Relaxed structures: C

In pure C, one C atom in 64 was replaced by P, Cl or Ge. All runs used one cell of 64 atoms, in which the atoms and the lattice relaxed.

C (R-3m), relaxed in r2SCAN+rVV10+SOC (our DFT code):
{"group": "R-3m", "cell": {"a": 2.455, "c": 9.973}, "sites": [["C", "6c", 0, 0, 0.1666]]}

P substituting for C in C (R-3m), 1 in 64, spin-polarized, relaxed in r2SCAN+rVV10 (our DFT code):
{"group": "R3m", "cell": {"a": 9.868, "c": 20.623}, "sites": [["C", "3a", 0, 0, 0.0895], ["C", "3a", 0, 0, 0.4162], ["C", "3a", 0, 0, 0.5765], ["C", "9b", 0, 0.5, 0.4188], ["C", "9b", 0.0004, 0.5002, 0.9109], ["C", "9b", 0.0828, 0.1656, 0.577], ["C", "9b", 0.0833, 0.1667, 0.7507], ["C", "9b", 0.0834, 0.1668, 0.2467], ["C", "9b", 0.0835, 0.1671, 0.0882], ["C", "9b", 0.1666, 0.0833, 0.2475], ["C", "9b", 0.1667, 0.0833, 0.4168], ["C", "9b", 0.1667, 0.3333, 0.4169], ["C", "9b", 0.1667, 0.0834, 0.7505], ["C", "9b", 0.1673, 0.3347, 0.9163], ["C", "9b", 0.1836, 0.0918, 0.9216], ["C", "18c", 0, 0.25, 0.4173], ["C", "18c", 0, 0.2501, 0.086], ["C", "18c", 0.079, 0.4114, 0.5825], ["C", "18c", 0.086, 0.4173, 0.2442], ["P", "3a", 0, 0, 0.9522]]}

P substituting for C in C (R-3m), 1 in 64, spin-polarized, relaxed in rVV10 (our DFT code):
{"group": "R3m", "cell": {"a": 9.925, "c": 20.825}, "sites": [["C", "3a", 0, 0, 0.2158], ["C", "3a", 0, 0, 0.5414], ["C", "3a", 0, 0, 0.701], ["C", "9b", 0, 0.5, 0.5442], ["C", "9b", 0.0004, 0.5002, 0.0356], ["C", "9b", 0.0828, 0.1656, 0.7015], ["C", "9b", 0.0833, 0.1667, 0.8759], ["C", "9b", 0.0834, 0.1668, 0.3715], ["C", "9b", 0.0835, 0.167, 0.2141], ["C", "9b", "1/6", "1/12", 0.542], ["C", "9b", 0.1667, 0.0833, 0.3724], ["C", "9b", 0.1667, 0.3333, 0.5421], ["C", "9b", 0.1667, 0.0833, 0.8757], ["C", "9b", 0.1673, 0.3347, 0.0409], ["C", "9b", 0.1832, 0.0916, 0.046], ["C", "18c", 0, 0.2501, 0.2115], ["C", "18c", 0.0793, 0.4116, 0.7069], ["C", "18c", 0.0834, 0.4167, 0.2093], ["C", "18c", 0.086, 0.4173, 0.3687], ["P", "3a", 0, 0, 0.0784]]}

Cl substituting for C in C (R-3m), 1 in 64, relaxed in r2SCAN+rVV10 (our DFT code) (doubtful: the cell's symmetry or starting geometry may have kept it from a lower structure):
{"group": "R3m", "cell": {"a": 9.856, "c": 20.357}, "sites": [["C", "3a", 0, 0, 0.0822], ["C", "3a", 0, 0, 0.4171], ["C", "3a", 0, 0, 0.5881], ["C", "9b", 0.0002, 0.5001, 0.0827], ["C", "9b", 0.0006, 0.5003, 0.9205], ["C", "9b", 0.083, 0.1661, 0.5881], ["C", "9b", 0.0831, 0.1662, 0.2514], ["C", "9b", 0.0833, 0.1667, 0.0825], ["C", "9b", 0.0835, 0.167, 0.7481], ["C", "9b", 0.1658, 0.0829, 0.2506], ["C", "9b", 0.1666, 0.0833, 0.4169], ["C", "9b", 0.1668, 0.3337, 0.7488], ["C", "9b", 0.167, 0.0835, 0.748], ["C", "9b", 0.1677, 0.3355, 0.916], ["C", "9b", 0.1839, 0.092, 0.9166], ["C", "18c", 0.0001, 0.25, 0.0826], ["C", "18c", 0.0012, 0.2541, 0.9174], ["C", "18c", 0.0834, 0.4167, 0.0831], ["C", "18c", 0.0854, 0.417, 0.2543], ["Cl", "3a", 0, 0, 0.8774]]}

Cl substituting for C in C (R-3m), 1 in 64, relaxed in rVV10 (our DFT code) (doubtful: the cell's symmetry or starting geometry may have kept it from a lower structure):
{"group": "R3m", "cell": {"a": 9.917, "c": 20.576}, "sites": [["C", "3a", 0, 0, 0.2075], ["C", "3a", 0, 0, 0.5424], ["C", "3a", 0, 0, 0.7127], ["C", "9b", 0.0002, 0.5001, 0.2077], ["C", "9b", 0.0006, 0.5003, 0.0453], ["C", "9b", 0.083, 0.166, 0.7128], ["C", "9b", 0.0831, 0.1662, 0.3763], ["C", "9b", "1/12", "1/6", 0.2078], ["C", "9b", 0.0835, 0.167, 0.8729], ["C", "9b", 0.1658, 0.0829, 0.3756], ["C", "9b", 0.1666, 0.0833, 0.5422], ["C", "9b", 0.1668, 0.3337, 0.8738], ["C", "9b", 0.167, 0.0835, 0.8728], ["C", "9b", 0.1677, 0.3354, 0.0412], ["C", "9b", 0.1842, 0.0921, 0.0417], ["C", "18c", 0.0001, 0.25, 0.2078], ["C", "18c", 0.0011, 0.254, 0.0425], ["C", "18c", 0.0834, 0.4167, 0.2082], ["C", "18c", 0.0855, 0.4171, 0.3791], ["Cl", "3a", 0, 0, 0.0015]]}

Ge substituting for C in C (R-3m), 1 in 64, relaxed in r2SCAN+rVV10 (our DFT code):
{"group": "R3m", "cell": {"a": 9.881, "c": 20.802}, "sites": [["C", "3a", 0, 0, 0.2073], ["C", "3a", 0, 0, 0.5419], ["C", "3a", 0, 0, 0.7177], ["C", "9b", 0.0002, 0.5001, 0.2063], ["C", "9b", 0.0004, 0.5002, 0.05], ["C", "9b", 0.0827, 0.1654, 0.7168], ["C", "9b", 0.0833, 0.1666, 0.3805], ["C", "9b", 0.0833, 0.1666, 0.2074], ["C", "9b", 0.0835, 0.167, 0.8704], ["C", "9b", 0.1665, 0.0833, 0.3794], ["C", "9b", 0.1667, 0.0833, 0.5416], ["C", "9b", 0.1668, 0.3336, 0.8728], ["C", "9b", 0.1671, 0.0836, 0.8703], ["C", "9b", 0.1673, 0.3345, 0.0418], ["C", "9b", 0.19, 0.095, 0.0316], ["C", "18c", 0.0001, 0.25, 0.207], ["C", "18c", 0.0778, 0.4096, 0.7079], ["C", "18c", 0.0834, 0.4166, 0.2074], ["C", "18c", 0.0866, 0.4172, 0.3826], ["Ge", "3a", 0, 0, 0.9971]]}

Ge substituting for C in C (R-3m), 1 in 64, relaxed in rVV10 (our DFT code):
{"group": "R3m", "cell": {"a": 9.94, "c": 21.054}, "sites": [["C", "3a", 0, 0, 0.0822], ["C", "3a", 0, 0, 0.4168], ["C", "3a", 0, 0, 0.5927], ["C", "9b", 0.0002, 0.5001, 0.081], ["C", "9b", 0.0004, 0.5002, 0.9251], ["C", "9b", 0.0827, 0.1653, 0.592], ["C", "9b", 0.0833, 0.1666, 0.2557], ["C", "9b", 0.0833, 0.1666, 0.0823], ["C", "9b", 0.0835, 0.167, 0.7448], ["C", "9b", 0.1665, 0.0833, 0.2546], ["C", "9b", 0.1667, 0.0833, 0.4165], ["C", "9b", 0.1668, 0.3336, 0.7474], ["C", "9b", 0.1671, 0.0836, 0.7448], ["C", "9b", 0.1673, 0.3345, 0.9172], ["C", "9b", 0.1898, 0.0949, 0.9072], ["C", "18c", 0.0001, 0.25, 0.0818], ["C", "18c", 0.0779, 0.4097, 0.5834], ["C", "18c", 0.0834, 0.4166, 0.0823], ["C", "18c", 0.0866, 0.4172, 0.2578], ["Ge", "3a", 0, 0, 0.8711]]}

Ge substituting for C in C (R-3m), 1 in 64, relaxed in vdW-DF3-opt1 (Quantum ESPRESSO):
{"group": "R3m", "cell": {"a": 9.913, "c": 20.465}, "sites": [["C", "3a", 0, 0, 0.2073], ["C", "3a", 0, 0, 0.5419], ["C", "3a", 0, 0, 0.7174], ["C", "9b", 0.0002, 0.5001, 0.2062], ["C", "9b", 0.0004, 0.5002, 0.0499], ["C", "9b", 0.0827, 0.1654, 0.7167], ["C", "9b", 0.0833, 0.1666, 0.3804], ["C", "9b", 0.0833, 0.1666, 0.2075], ["C", "9b", 0.0835, 0.1671, 0.8701], ["C", "9b", 0.1665, 0.0832, 0.3794], ["C", "9b", 0.1667, 0.0833, 0.5416], ["C", "9b", 0.1668, 0.3336, 0.8727], ["C", "9b", 0.1671, 0.0836, 0.87], ["C", "9b", 0.1673, 0.3345, 0.0419], ["C", "9b", 0.1897, 0.0949, 0.0321], ["C", "18c", 0.0001, 0.25, 0.207], ["C", "18c", 0.0778, 0.4098, 0.7082], ["C", "18c", 0.0834, 0.4166, 0.2074], ["C", "18c", 0.0867, 0.4172, 0.3825], ["Ge", "3a", 0, 0, 0.9967]]}

Ge substituting for C in C (R-3m), 1 in 64, relaxed in r2SCAN+rVV10+SOC (our DFT code):
{"group": "R3m", "cell": {"a": 9.881, "c": 20.79}, "sites": [["C", "3a", 0, 0, 0.2072], ["C", "3a", 0, 0, 0.5418], ["C", "3a", 0, 0, 0.7178], ["C", "9b", 0.0002, 0.5001, 0.2062], ["C", "9b", 0.0004, 0.5002, 0.05], ["C", "9b", 0.0827, 0.1654, 0.7169], ["C", "9b", 0.0833, 0.1666, 0.3806], ["C", "9b", 0.0833, 0.1666, 0.2074], ["C", "9b", 0.0835, 0.167, 0.8704], ["C", "9b", 0.1665, 0.0833, 0.3795], ["C", "9b", 0.1667, 0.0833, 0.5415], ["C", "9b", 0.1668, 0.3336, 0.8727], ["C", "9b", 0.1671, 0.0835, 0.8703], ["C", "9b", 0.1673, 0.3346, 0.0418], ["C", "9b", 0.19, 0.095, 0.0317], ["C", "18c", 0.0001, 0.25, 0.2069], ["C", "18c", 0.0778, 0.4096, 0.708], ["C", "18c", 0.0834, 0.4166, 0.2074], ["C", "18c", 0.0867, 0.4172, 0.3826], ["Ge", "3a", 0, 0, 0.9972]]}
